Relaxed structures: Si2GeSn

In Si2GeSn, a fraction x of the Ge atoms was replaced by C. Every composition used one cell of 12 atoms with 3 of these sites, and the atoms and the lattice relaxed.

Si2GeSn (Cm), relaxed in r2SCAN (VASP):
{"group": "Cm", "cell": {"a": 15.235, "b": 4.037, "c": 9.712, "beta": 105.9}, "sites": [["Ge", "2a", 0.1323, 0.5, 0.7037], ["Ge", "2a", 0.2341, 0, 0.43], ["Ge", "2a", 0.2846, 0, 0.0318], ["Si", "2a", 0.0442, 0, 0.619], ["Si", "2a", 0.0849, 0.5, 0.1034], ["Si", "2a", 0.0943, 0, 0.2418], ["Si", "2a", 0.1935, 0.5, 0.9652], ["Si", "2a", 0.2465, 0.5, 0.5718], ["Si", "2a", 0.4802, 0.5, 0.3686], ["Sn", "2a", 0.3705, 0, 0.3082], ["Sn", "2a", 0.4101, 0.5, 0.7316], ["Sn", "2a", 0.425, 0, 0.9249]]}

Si2GeSn (Cm), relaxed in rev-vdW-DF2 (CP2K):
{"group": "Cm", "cell": {"a": 15.415, "b": 4.071, "c": 9.827, "beta": 105.9}, "sites": [["Ge", "2a", 0.1321, 0.5, 0.7046], ["Ge", "2a", 0.2335, 0, 0.4301], ["Ge", "2a", 0.2838, 0, 0.0329], ["Si", "2a", 0.0446, 0, 0.6167], ["Si", "2a", 0.0853, 0.5, 0.1043], ["Si", "2a", 0.0943, 0, 0.2409], ["Si", "2a", 0.1925, 0.5, 0.966], ["Si", "2a", 0.2458, 0.5, 0.5723], ["Si", "2a", 0.4815, 0.5, 0.3678], ["Sn", "2a", 0.3714, 0, 0.3098], ["Sn", "2a", 0.4102, 0.5, 0.7292], ["Sn", "2a", 0.425, 0, 0.9256]]}

Si6Ge2CSn3 (Cm), relaxed in r2SCAN (VASP):
{"group": "Cm", "cell": {"a": 14.812, "b": 3.863, "c": 9.518, "beta": 106.26}, "sites": [["C", "2a", 0.2847, 0, 0.0352], ["Ge", "2a", 0.14, 0.5, 0.7162], ["Ge", "2a", 0.2339, 0, 0.4203], ["Si", "2a", 0.0446, 0, 0.6247], ["Si", "2a", 0.0878, 0.5, 0.0961], ["Si", "2a", 0.0916, 0, 0.2365], ["Si", "2a", 0.2179, 0.5, 0.9843], ["Si", "2a", 0.2449, 0.5, 0.5656], ["Si", "2a", 0.4766, 0.5, 0.3633], ["Sn", "2a", 0.3607, 0, 0.2777], ["Sn", "2a", 0.407, 0.5, 0.7365], ["Sn", "2a", 0.4102, 0, 0.9435]]}

Si6Ge2CSn3 (Cm), relaxed in PBEsol (GPAW):
{"group": "Cm", "cell": {"a": 14.772, "b": 3.85, "c": 9.503, "beta": 106.31}, "sites": [["C", "2a", 0.2848, 0, 0.0355], ["Ge", "2a", 0.1404, 0.5, 0.7192], ["Ge", "2a", 0.2337, 0, 0.4193], ["Si", "2a", 0.0447, 0, 0.6249], ["Si", "2a", 0.0883, 0.5, 0.0938], ["Si", "2a", 0.0905, 0, 0.2344], ["Si", "2a", 0.2205, 0.5, 0.9867], ["Si", "2a", 0.244, 0.5, 0.5658], ["Si", "2a", 0.4764, 0.5, 0.363], ["Sn", "2a", 0.3602, 0, 0.2768], ["Sn", "2a", 0.4067, 0.5, 0.7362], ["Sn", "2a", 0.4098, 0, 0.9444]]}

Si6Ge2CSn3 (Cm), relaxed in rev-vdW-DF2 (CP2K):
{"group": "Cm", "cell": {"a": 14.983, "b": 3.895, "c": 9.624, "beta": 106.28}, "sites": [["C", "2a", 0.2836, 0, 0.0356], ["Ge", "2a", 0.1402, 0.5, 0.7178], ["Ge", "2a", 0.233, 0, 0.42], ["Si", "2a", 0.0451, 0, 0.6231], ["Si", "2a", 0.0881, 0.5, 0.096], ["Si", "2a", 0.0913, 0, 0.2353], ["Si", "2a", 0.2181, 0.5, 0.9863], ["Si", "2a", 0.2443, 0.5, 0.5661], ["Si", "2a", 0.4777, 0.5, 0.3629], ["Sn", "2a", 0.3614, 0, 0.2795], ["Sn", "2a", 0.407, 0.5, 0.7344], ["Sn", "2a", 0.4103, 0, 0.9429]]}

Si6GeC2Sn3 (Cm), unstable to distortion according to a learned potential, relaxed in PBEsol (GPAW):
{"group": "Cm", "cell": {"a": 15.992, "b": 3.236, "c": 8.988, "beta": 107.79}, "sites": [["C", "2a", 0.2171, 0.5, 0.9528], ["C", "2a", 0.2768, 0.5, 0.581], ["Ge", "2a", 0.3518, 0, 0.2971], ["Si", "2a", 0.0165, 0, 0.6689], ["Si", "2a", 0.2592, 0, 0.465], ["Si", "2a", 0.2784, 0, 0.0178], ["Si", "2a", 0.3844, 0.5, 0.736], ["Si", "2a", 0.4054, 0, 0.9308], ["Si", "2a", 0.4663, 0.5, 0.3923], ["Sn", "2a", 0.0817, 0.5, 0.9911], ["Sn", "2a", 0.0985, 0, 0.2784], ["Sn", "2a", 0.1637, 0.5, 0.6889]]}

Si6GeC2Sn3 (Cm), unstable to distortion according to a learned potential, relaxed in rev-vdW-DF2 (CP2K):
{"group": "Cm", "cell": {"a": 16.177, "b": 3.286, "c": 9.218, "beta": 107.77}, "sites": [["C", "2a", 0.2203, 0.5, 0.9537], ["C", "2a", 0.2812, 0.5, 0.5785], ["Ge", "2a", 0.35, 0, 0.2929], ["Si", "2a", 0.0122, 0, 0.6606], ["Si", "2a", 0.2619, 0, 0.4667], ["Si", "2a", 0.2797, 0, 0.0165], ["Si", "2a", 0.3843, 0.5, 0.7369], ["Si", "2a", 0.4038, 0, 0.9244], ["Si", "2a", 0.4622, 0.5, 0.3902], ["Sn", "2a", 0.0832, 0.5, 0.0027], ["Sn", "2a", 0.0993, 0, 0.2871], ["Sn", "2a", 0.1619, 0.5, 0.6899]]}

Si2CSn (Cm), unstable to distortion according to a learned potential, relaxed in r2SCAN (VASP):
{"group": "Cm", "cell": {"a": 15.041, "b": 3.211, "c": 9.192, "beta": 110.72}, "sites": [["C", "2a", 0.22, 0.5, 0.9958], ["C", "2a", 0.3172, 0.5, 0.5094], ["C", "2a", 0.3506, 0, 0.2816], ["Si", "2a", 0.0227, 0, 0.6462], ["Si", "2a", 0.267, 0, 0.4092], ["Si", "2a", 0.2896, 0, 0.0641], ["Si", "2a", 0.3877, 0.5, 0.72], ["Si", "2a", 0.3944, 0, 0.9046], ["Si", "2a", 0.4048, 0.5, 0.3885], ["Sn", "2a", 0.0816, 0, 0.3071], ["Sn", "2a", 0.0834, 0.5, 0.0408], ["Sn", "2a", 0.1811, 0.5, 0.7327]]}

Si2CSn (Cm), unstable to distortion according to a learned potential, relaxed in PBEsol (GPAW):
{"group": "Cm", "cell": {"a": 14.961, "b": 3.198, "c": 9.156, "beta": 110.88}, "sites": [["C", "2a", 0.219, 0.5, 0.9939], ["C", "2a", 0.3168, 0.5, 0.5103], ["C", "2a", 0.3503, 0, 0.2819], ["Si", "2a", 0.0256, 0, 0.6489], ["Si", "2a", 0.2649, 0, 0.4081], ["Si", "2a", 0.289, 0, 0.0641], ["Si", "2a", 0.3889, 0.5, 0.7216], ["Si", "2a", 0.3931, 0, 0.9068], ["Si", "2a", 0.4057, 0.5, 0.3895], ["Sn", "2a", 0.0784, 0, 0.3062], ["Sn", "2a", 0.0829, 0.5, 0.0372], ["Sn", "2a", 0.1855, 0.5, 0.7314]]}

Si2CSn (Cm), unstable to distortion according to a learned potential, relaxed in rev-vdW-DF2 (CP2K):
{"group": "Cm", "cell": {"a": 15.575, "b": 3.211, "c": 9.173, "beta": 111.23}, "sites": [["C", "2a", 0.2239, 0.5, 0.9923], ["C", "2a", 0.3172, 0.5, 0.511], ["C", "2a", 0.3495, 0, 0.2824], ["Si", "2a", 0.0206, 0, 0.6514], ["Si", "2a", 0.2657, 0, 0.4085], ["Si", "2a", 0.2904, 0, 0.0632], ["Si", "2a", 0.3886, 0.5, 0.7234], ["Si", "2a", 0.3945, 0, 0.9098], ["Si", "2a", 0.4013, 0.5, 0.3922], ["Sn", "2a", 0.0835, 0, 0.3158], ["Sn", "2a", 0.0857, 0.5, 0.0298], ["Sn", "2a", 0.1791, 0.5, 0.7202]]}
